Relaxed structures: PtNiGeSi

In PtNiGeSi, every Ni atom was replaced by Co, Ru, Pd or Ir. Each began in the structure of PtNiGeSi, and the atoms and the lattice relaxed within its symmetry.

PtIrGeSi (P4mm), held on the lattice of PtNiGeSi, relaxed in PBEsol (VASP):
{"group": "P4mm", "cell": {"a": 3.36, "c": 4.856}, "sites": [["Ge", "1a", 0, 0, 0.1616], ["Ir", "1a", 0, 0, 0.6738], ["Pt", "1b", 0.5, 0.5, 0.3302], ["Si", "1b", 0.5, 0.5, 0.8344]]}
